Relaxed structures: CrAu8

Films of CrAu8 were cut with (100) or (110) faces. Each has the bulk's composition, and bare surfaces. Indices refer to the conventional cell of the ordered crystal (I4/mmm). On the cubic axes of the simpler crystal in which Cr and Au aren't told apart, (100) is of the type {110} and (110) is of the type {100}. The in-plane lattice was held at the bulk's, and all atoms relaxed.

The (100) surface of CrAu8 (I4/mmm), 8.6 Å film, spin-polarized, relaxed in r2SCAN:
18
Lattice="8.756 0 0 0 4.0706 0 0 0 20.2557" pbc="T T F"
Au 3.004 0 6.52
Au 5.752 0 6.52
Au 0 0 6.673
Au 1.514 2.035 7.833
Cr 4.378 2.035 7.845
Au 7.242 2.035 7.833
Au 2.926 0 9.389
Au 5.83 0 9.389
Au 0 0 9.526
Au 4.378 2.035 10.73
Au 1.452 2.035 10.867
Au 7.304 2.035 10.867
Cr 0 0 12.411
Au 2.864 0 12.422
Au 5.891 0 12.422
Au 4.378 2.035 13.583
Au 1.374 2.035 13.736
Au 7.382 2.035 13.736

The (100) surface of CrAu8 (I4/mmm), 8.6 Å film, spin-polarized, relaxed in PBEsol:
18
Lattice="8.6147 0 0 0 4.0675 0 0 0 20.2557" pbc="T T F"
Au 2.946 0 6.586
Au 5.668 0 6.586
Au 0 0 6.711
Au 1.486 2.034 7.877
Cr 4.307 2.034 7.893
Au 7.129 2.034 7.877
Au 2.881 0 9.404
Au 5.733 0 9.404
Au 0 0 9.522
Au 4.307 2.034 10.734
Au 1.426 2.034 10.852
Au 7.189 2.034 10.852
Cr 0 0 12.362
Au 2.822 0 12.378
Au 5.793 0 12.378
Au 4.307 2.034 13.544
Au 1.361 2.034 13.67
Au 7.254 2.034 13.67

The (110) surface of CrAu8 (I4/mmm), 12.2 Å film, spin-polarized, relaxed in r2SCAN:
18
Lattice="6.5174 0.0092 0 -1.2767 3.8652 0 0 0 23.1524" pbc="T T F"
Au 0 0 6.45
Au 3.949 1.304 6.488
Au 1.291 2.57 6.488
Cr -0.638 1.933 8.437
Au 1.922 0.635 8.489
Au 3.319 3.24 8.489
Au 0 0 10.497
Au 3.941 1.302 10.525
Au 1.3 2.573 10.525
Au 1.938 0.64 12.627
Au 3.303 3.234 12.627
Au -0.638 1.933 12.655
Cr 0 0 14.715
Au 3.957 1.307 14.663
Au 1.283 2.567 14.663
Au 1.93 0.637 16.665
Au -0.638 1.933 16.702
Au 3.311 3.237 16.665

The (110) surface of CrAu8 (I4/mmm), 12.2 Å film, spin-polarized, relaxed in PBEsol:
18
Lattice="6.422 -0.0207 0 -1.2757 3.8623 0 0 0 23.1524" pbc="T T F"
Au 0 0 6.535
Au 3.886 1.284 6.57
Au 1.26 2.558 6.57
Au 1.89 0.624 8.537
Cr -0.638 1.931 8.486
Au 3.257 3.217 8.537
Au 0 0 10.517
Au 3.877 1.281 10.54
Au 1.269 2.561 10.54
Au 1.907 0.63 12.612
Au -0.638 1.931 12.635
Au 3.24 3.212 12.612
Au 3.894 1.286 14.616
Au 1.252 2.555 14.616
Cr 0 0 14.666
Au 1.898 0.627 16.583
Au -0.638 1.931 16.618
Au 3.248 3.215 16.583
